Relaxed structures: CdZn5SeTe5

One point defect at a time was put into CdZn5SeTe5: Cd-on-Zn antisite (site 3 of 5); Te vacancy (site 2 of 5); Se interstitial. The perfect cell has 36 atoms. Its lattice was held, and the atoms relaxed.

CdZn5SeTe5 (Cm), relaxed in PBEsol (VASP):
{"group": "Cm", "cell": {"a": 15.968, "b": 4.28, "c": 10.204, "beta": 105.77}, "sites": [["Cd", "2a", 0.1128, 0.5, 0.723], ["Se", "2a", 0.4025, 0, 0.9315], ["Te", "2a", 0.0017, 0, 0.6528], ["Te", "2a", 0.0671, 0, 0.2614], ["Te", "2a", 0.1857, 0.5, 0.0012], ["Te", "2a", 0.2424, 0.5, 0.5919], ["Te", "2a", 0.3491, 0, 0.3147], ["Zn", "2a", 0.0482, 0.5, 0.1044], ["Zn", "2a", 0.224, 0, 0.4363], ["Zn", "2a", 0.2856, 0, 0.0505], ["Zn", "2a", 0.3871, 0.5, 0.7941], ["Zn", "2a", 0.4436, 0.5, 0.3883]]}

A neutral Cd-on-Zn antisite (site 3 of 5) in CdZn5SeTe5 (Cm), 36-atom cell, relaxed in PBEsol (VASP):
36
Lattice="-2.7925 0 9.8144 7.9839 -6.4195 0.0151 7.9839 6.4195 0.0151" pbc="T T T"
Te 10.949 0 0.037
Zn 12.398 -2.147 0.507
Zn 4.419 0 0.49
Zn 12.398 2.147 0.507
Zn 8.483 -4.261 1.014
Zn 8.464 0 1.043
Zn 8.483 4.261 1.014
Te 0.463 0 2.496
Te 8.318 -2.143 2.578
Te 8.318 2.143 2.578
Te 4.628 -4.183 3.077
Te 4.716 0 3.082
Te 4.628 4.183 3.077
Zn 6.004 -2.122 3.823
Zn 6.004 2.122 3.823
Cd 14.01 0 3.873
Zn 10.311 -2.152 4.314
Zn 2.402 0 4.282
Zn 10.311 2.152 4.314
Te 2.215 -2.127 5.817
Te 10.205 0 5.83
Te 2.215 2.127 5.817
Te 6.183 -2.131 6.417
Te 6.183 2.131 6.417
Te -1.792 0 6.579
Cd 7.773 -4.25 7.112
Cd 7.77 0 7.118
Cd 7.773 4.25 7.112
Zn 3.959 -2.138 7.805
Zn 3.959 2.138 7.805
Zn 11.902 0 7.863
Se 3.818 -4.268 9.164
Se 3.83 0 9.153
Se 3.818 4.268 9.164
Te 0.18 -2.146 9.816
Te 0.18 2.146 9.816

A neutral Te vacancy (site 2 of 5) in CdZn5SeTe5 (Cm), 36-atom cell, relaxed in PBEsol (VASP):
35
Lattice="-2.7925 0 9.8144 7.9839 -6.4195 0.0151 7.9839 6.4195 0.0151" pbc="T T T"
Te 2.95 -2.146 0.029
Te 2.95 2.146 0.029
Zn 4.409 0 0.512
Zn 12.284 -2.038 0.558
Zn 12.284 2.038 0.558
Zn 8.59 0 0.894
Zn 8.502 -4.275 1.134
Zn 8.502 4.275 1.134
Te 8.228 -2.079 2.561
Te 8.228 2.079 2.561
Te 0.281 0 2.661
Te 4.63 0 3.117
Te 4.499 -4.326 3.182
Te 4.499 4.326 3.182
Zn 13.874 0 3.834
Zn 5.885 -2.18 3.876
Zn 5.885 2.18 3.876
Zn 10.108 -1.934 4.427
Zn 2.326 0 4.358
Zn 10.108 1.934 4.427
Te 2.206 -2.219 5.867
Te 2.206 2.219 5.867
Cd 8.708 0 6.05
Te 6.39 -1.922 6.414
Te 6.39 1.922 6.414
Te 14.068 0 6.473
Cd 7.688 -4.247 7.118
Cd 7.688 4.247 7.118
Zn 4.087 -2.089 7.745
Zn 4.087 2.089 7.745
Zn 12.254 0 8.323
Se 3.824 0 9.14
Se 3.821 -4.222 9.263
Se 3.821 4.222 9.263
Te 8.178 0 9.399

A neutral Se interstitial in CdZn5SeTe5 (Cm), 36-atom cell, relaxed in PBEsol (VASP):
37
Lattice="-2.7925 0 9.8144 7.9839 -6.4195 0.0151 7.9839 6.4195 0.0151" pbc="T T T"
Zn 11.915 -1.889 0.529
Zn 4.456 0.103 0.484
Zn 12.452 2.186 0.501
Zn 8.479 -4.338 1.01
Zn 8.343 0.005 1.126
Zn 8.825 4.051 1.225
Te 0.386 -0.093 2.504
Te 8.355 -2.202 2.574
Te 8.41 2.022 2.805
Te 4.641 4.295 3.027
Te 4.746 -4.302 3.073
Te 4.71 0.003 3.066
Zn 5.973 2.181 3.721
Zn 6.024 -2.142 3.775
Zn 14.023 -0.048 3.762
Zn 2.357 -0.008 4.24
Zn 10.366 -2.185 4.31
Zn 10.463 2.104 4.391
Te 2.232 -2.133 5.804
Te 10.198 -0.042 5.802
Te 2.224 2.097 5.807
Te 6.21 2.125 6.29
Te 6.192 -2.154 6.37
Te 6.211 6.376 6.355
Cd 7.76 -0.01 7.041
Cd 7.751 -4.306 7.052
Cd 7.761 4.223 7.099
Zn 11.969 0.247 7.649
Zn 4.049 1.904 7.668
Zn 3.979 -2.124 7.769
Se 3.855 -4.167 9.125
Se 3.828 -0.098 9.152
Se 11.278 -1.016 9.581
Se 4.131 3.209 9.714
Te 0.303 -2.076 9.781
Te 7.881 0.29 9.779
Te 0.147 2.191 9.767
